Relaxed structures: Ti3ReNi2

A uniaxial stress strained Ti3ReNi2 along [100]. Positive strain is tensile. The atoms and the rest of the lattice relaxed, so that the only stress is the imposed one.

Ti3ReNi2 (P4/mmm), relaxed in vdW-DF-cx (VASP):
{"group": "P4/mmm", "cell": {"a": 3.073, "c": 8.759}, "sites": [["Ni", "2h", 0.5, 0.5, 0.1579], ["Re", "1d", 0.5, 0.5, 0.5], ["Ti", "1a", 0, 0, 0], ["Ti", "2g", 0, 0, 0.3308]]}

Ti3ReNi2 (P4/mmm), relaxed in r2SCAN+rVV10 (our DFT code):
{"group": "P4/mmm", "cell": {"a": 3.085, "c": 8.731}, "sites": [["Ni", "2h", 0.5, 0.5, 0.1571], ["Re", "1d", 0.5, 0.5, 0.5], ["Ti", "1a", 0, 0, 0], ["Ti", "2g", 0, 0, 0.3306]]}

Ti3ReNi2 (P4/mmm), relaxed in MS-B86bl (VASP):
{"group": "P4/mmm", "cell": {"a": 3.084, "c": 8.825}, "sites": [["Ni", "2h", 0.5, 0.5, 0.1593], ["Re", "1d", 0.5, 0.5, 0.5], ["Ti", "1a", 0, 0, 0], ["Ti", "2g", 0, 0, 0.3311]]}

Ti3ReNi2 (P4/mmm), -3% uniaxial strain along [100], relaxed in r2SCAN (our DFT code):
{"group": "Pmmm", "cell": {"a": 2.998, "b": 3.112, "c": 8.897}, "sites": [["Ni", "2t", 0.5, 0.5, 0.1586], ["Re", "1h", 0.5, 0.5, 0.5], ["Ti", "1a", 0, 0, 0], ["Ti", "2q", 0, 0, 0.3312]]}

Ti3ReNi2 (P4/mmm), -3% uniaxial strain along [100], relaxed in PBEsol (our DFT code):
{"group": "Pmmm", "cell": {"a": 2.976, "b": 3.091, "c": 8.855}, "sites": [["Ni", "2t", 0.5, 0.5, 0.159], ["Re", "1h", 0.5, 0.5, 0.5], ["Ti", "1a", 0, 0, 0], ["Ti", "2q", 0, 0, 0.3311]]}

Ti3ReNi2 (P4/mmm), -3% uniaxial strain along [100], relaxed in r2SCAN+rVV10 (our DFT code):
{"group": "Pmmm", "cell": {"a": 2.992, "b": 3.105, "c": 8.858}, "sites": [["Ni", "2t", 0.5, 0.5, 0.1586], ["Re", "1h", 0.5, 0.5, 0.5], ["Ti", "1a", 0, 0, 0], ["Ti", "2q", 0, 0, 0.3308]]}

Ti3ReNi2 (P4/mmm), -3% uniaxial strain along [100], relaxed in HSE06 (our DFT code):
{"group": "Pmmm", "cell": {"a": 3.003, "b": 3.129, "c": 8.768}, "sites": [["Ni", "2t", 0.5, 0.5, 0.157], ["Re", "1h", 0.5, 0.5, 0.5], ["Ti", "1a", 0, 0, 0], ["Ti", "2q", 0, 0, 0.3309]]}

Ti3ReNi2 (P4/mmm), -1.5% uniaxial strain along [100], relaxed in r2SCAN (our DFT code):
{"group": "Pmmm", "cell": {"a": 3.044, "b": 3.1, "c": 8.839}, "sites": [["Ni", "2t", 0.5, 0.5, 0.1579], ["Re", "1h", 0.5, 0.5, 0.5], ["Ti", "1a", 0, 0, 0], ["Ti", "2q", 0, 0, 0.3313]]}

Ti3ReNi2 (P4/mmm), -1.5% uniaxial strain along [100], relaxed in PBEsol (our DFT code):
{"group": "Pmmm", "cell": {"a": 3.022, "b": 3.078, "c": 8.799}, "sites": [["Ni", "2t", 0.5, 0.5, 0.1583], ["Re", "1h", 0.5, 0.5, 0.5], ["Ti", "1a", 0, 0, 0], ["Ti", "2q", 0, 0, 0.3312]]}

Ti3ReNi2 (P4/mmm), -1.5% uniaxial strain along [100], relaxed in r2SCAN+rVV10 (our DFT code):
{"group": "Pmmm", "cell": {"a": 3.038, "b": 3.095, "c": 8.797}, "sites": [["Ni", "2t", 0.5, 0.5, 0.1578], ["Re", "1h", 0.5, 0.5, 0.5], ["Ti", "1a", 0, 0, 0], ["Ti", "2q", 0, 0, 0.3308]]}

Ti3ReNi2 (P4/mmm), -1.5% uniaxial strain along [100], relaxed in HSE06 (our DFT code):
{"group": "Pmmm", "cell": {"a": 3.049, "b": 3.113, "c": 8.732}, "sites": [["Ni", "2t", 0.5, 0.5, 0.1568], ["Re", "1h", 0.5, 0.5, 0.5], ["Ti", "1a", 0, 0, 0], ["Ti", "2q", 0, 0, 0.3311]]}

Ti3ReNi2 (P4/mmm), +1.5% uniaxial strain along [100], relaxed in r2SCAN (our DFT code):
{"group": "Pmmm", "cell": {"a": 3.08, "b": 3.137, "c": 8.708}, "sites": [["Ni", "2t", 0.5, 0.5, 0.1565], ["Re", "1h", 0.5, 0.5, 0.5], ["Ti", "1a", 0, 0, 0], ["Ti", "2q", 0, 0, 0.3307]]}

Ti3ReNi2 (P4/mmm), +1.5% uniaxial strain along [100], relaxed in PBEsol (our DFT code):
{"group": "Pmmm", "cell": {"a": 3.057, "b": 3.114, "c": 8.669}, "sites": [["Ni", "2t", 0.5, 0.5, 0.1569], ["Re", "1h", 0.5, 0.5, 0.5], ["Ti", "1a", 0, 0, 0], ["Ti", "2q", 0, 0, 0.3307]]}

Ti3ReNi2 (P4/mmm), +1.5% uniaxial strain along [100], relaxed in r2SCAN+rVV10 (our DFT code):
{"group": "Pmmm", "cell": {"a": 3.072, "b": 3.131, "c": 8.675}, "sites": [["Ni", "2t", 0.5, 0.5, 0.1566], ["Re", "1h", 0.5, 0.5, 0.5], ["Ti", "1a", 0, 0, 0], ["Ti", "2q", 0, 0, 0.3304]]}

Ti3ReNi2 (P4/mmm), +1.5% uniaxial strain along [100], relaxed in HSE06 (our DFT code):
{"group": "Pmmm", "cell": {"a": 3.079, "b": 3.142, "c": 8.673}, "sites": [["Ni", "2t", 0.5, 0.5, 0.1564], ["Re", "1h", 0.5, 0.5, 0.5], ["Ti", "1a", 0, 0, 0], ["Ti", "2q", 0, 0, 0.3311]]}

Ti3ReNi2 (P4/mmm), +3% uniaxial strain along [100], relaxed in r2SCAN (our DFT code):
{"group": "Pmmm", "cell": {"a": 3.066, "b": 3.183, "c": 8.658}, "sites": [["Ni", "2t", 0.5, 0.5, 0.1561], ["Re", "1h", 0.5, 0.5, 0.5], ["Ti", "1a", 0, 0, 0], ["Ti", "2q", 0, 0, 0.3305]]}

Ti3ReNi2 (P4/mmm), +3% uniaxial strain along [100], relaxed in PBEsol (our DFT code):
{"group": "Pmmm", "cell": {"a": 3.045, "b": 3.16, "c": 8.61}, "sites": [["Ni", "2t", 0.5, 0.5, 0.1563], ["Re", "1h", 0.5, 0.5, 0.5], ["Ti", "1a", 0, 0, 0], ["Ti", "2q", 0, 0, 0.3304]]}

Ti3ReNi2 (P4/mmm), +3% uniaxial strain along [100], relaxed in vdW-DF-cx (VASP):
{"group": "Pmmm", "cell": {"a": 3.05, "b": 3.166, "c": 8.628}, "sites": [["Ni", "2t", 0.5, 0.5, 0.1565], ["Re", "1h", 0.5, 0.5, 0.5], ["Ti", "1a", 0, 0, 0], ["Ti", "2q", 0, 0, 0.3302]]}

Ti3ReNi2 (P4/mmm), +3% uniaxial strain along [100], relaxed in r2SCAN+rVV10 (our DFT code):
{"group": "Pmmm", "cell": {"a": 3.057, "b": 3.177, "c": 8.628}, "sites": [["Ni", "2t", 0.5, 0.5, 0.1562], ["Re", "1h", 0.5, 0.5, 0.5], ["Ti", "1a", 0, 0, 0], ["Ti", "2q", 0, 0, 0.3301]]}

Ti3ReNi2 (P4/mmm), +3% uniaxial strain along [100], relaxed in MS-B86bl (VASP):
{"group": "Pmmm", "cell": {"a": 3.067, "b": 3.178, "c": 8.677}, "sites": [["Ni", "2t", 0.5, 0.5, 0.1574], ["Re", "1h", 0.5, 0.5, 0.5], ["Ti", "1a", 0, 0, 0], ["Ti", "2q", 0, 0, 0.3304]]}

Ti3ReNi2 (P4/mmm), +3% uniaxial strain along [100], relaxed in HSE06 (our DFT code):
{"group": "Pmmm", "cell": {"a": 3.063, "b": 3.188, "c": 8.642}, "sites": [["Ni", "2t", 0.5, 0.5, 0.1561], ["Re", "1h", 0.5, 0.5, 0.5], ["Ti", "1a", 0, 0, 0], ["Ti", "2q", 0, 0, 0.3308]]}

Ti3ReNi2 (P4/mmm), +3% uniaxial strain along [100], other dimensions held, relaxed in r2SCAN (our DFT code):
{"group": "Pmmm", "cell": {"a": 3.091, "b": 3.183, "c": 8.772}, "sites": [["Ni", "2t", 0.5, 0.5, 0.1562], ["Re", "1h", 0.5, 0.5, 0.5], ["Ti", "1a", 0, 0, 0], ["Ti", "2q", 0, 0, 0.3315]]}

Ti3ReNi2 (P4/mmm), +3% uniaxial strain along [100], other dimensions held, relaxed in PBEsol (our DFT code):
{"group": "Pmmm", "cell": {"a": 3.068, "b": 3.16, "c": 8.736}, "sites": [["Ni", "2t", 0.5, 0.5, 0.1565], ["Re", "1h", 0.5, 0.5, 0.5], ["Ti", "1a", 0, 0, 0], ["Ti", "2q", 0, 0, 0.3316]]}

Ti3ReNi2 (P4/mmm), +3% uniaxial strain along [100], other dimensions held, relaxed in r2SCAN+rVV10 (our DFT code):
{"group": "Pmmm", "cell": {"a": 3.084, "b": 3.177, "c": 8.734}, "sites": [["Ni", "2t", 0.5, 0.5, 0.1563], ["Re", "1h", 0.5, 0.5, 0.5], ["Ti", "1a", 0, 0, 0], ["Ti", "2q", 0, 0, 0.3311]]}

Ti3ReNi2 (P4/mmm), +3% uniaxial strain along [100], other dimensions held, relaxed in HSE06 (our DFT code):
{"group": "Pmmm", "cell": {"a": 3.096, "b": 3.188, "c": 8.703}, "sites": [["Ni", "2t", 0.5, 0.5, 0.1561], ["Re", "1h", 0.5, 0.5, 0.5], ["Ti", "1a", 0, 0, 0], ["Ti", "2q", 0, 0, 0.3316]]}
